Monoclinic V4SeS3Te4 from first principles

This crystal was modelled from HfSTe (P2/m; itself made from HfS2 by substitution) by replacing 25% of the S by Se in an ordered pattern, then replacing Hf by V.

r2SCAN+D3(BJ): meta-GGA DFT (VASP), gave the structure
rev-vdW-DF2: plane-wave DFT (VASP), relaxed for itself

Computing times, on virtual CPUs of a shared Intel Xeon server
Method | k-points | One run
r2SCAN+D3(BJ) (VASP) | 6×6×6 | not given
r2SCAN+D3(BJ) (GPAW) | 6×6×6 | 16 min on 8 CPUs
rev-vdW-DF2 (VASP) | 6×6×6 | not given
HSE06+D3(BJ) (VASP) | 3×3×3 | not given
One run is the wall time to compute the 12-atom cell from scratch, at fixed geometry with those k-points, plus any analysis of its bands, orbitals and charges, which differs between methods.

r2SCAN+D3(BJ) tends to overstate a metal's moments. The formation energy's elemental references include the S8 molecule. The density of states is a broadened average over interpolated bands, and can be 20% or more from the value at the Fermi level itself. Bulk V4SeS3Te4 was computed with parallel spins. At its relaxed geometry under rev-vdW-DF2, one antiparallel start ends within 15 meV per magnetic atom, so the true order is left open. That test may not hold for r2SCAN+D3(BJ), which finds much larger moments.

Method | Formation energy (eV/atom) | Spin moment per atom (μB) | Volume per atom (Å³) | Density of states within 0.4 eV of E_F (states/eV per atom)
r2SCAN+D3(BJ) | −0.734 | 0.42 | 21.90 | 0.46
rev-vdW-DF2 | −0.638 | 0.17 | 21.20 | 0.68

It has no band gap in r2SCAN+D3(BJ), and the states at the Fermi level are mainly V d.

{"space_group": "Cm (No. 8)", "abc_angstrom": [12.217, 6.859, 8.445], "angles": [90, 132.04, 90], "sites": [["Se", "2a", 0.2544, 0, 0.2012], ["S", "2a", 0.7702, 0, 0.2218], ["S", "2a", 0.7251, 0, 0.7674], ["S", "2a", 0.2579, 0, 0.8254], ["Te", "4b", 0.4514, 0.2546, 0.7116], ["Te", "4b", 0.0485, 0.2526, 0.2877], ["V", "2a", 0.9818, 0, 0.9994], ["V", "2a", 0.5108, 0, 0.994], ["V", "4b", 0.25, 0.276, 0.9961]]}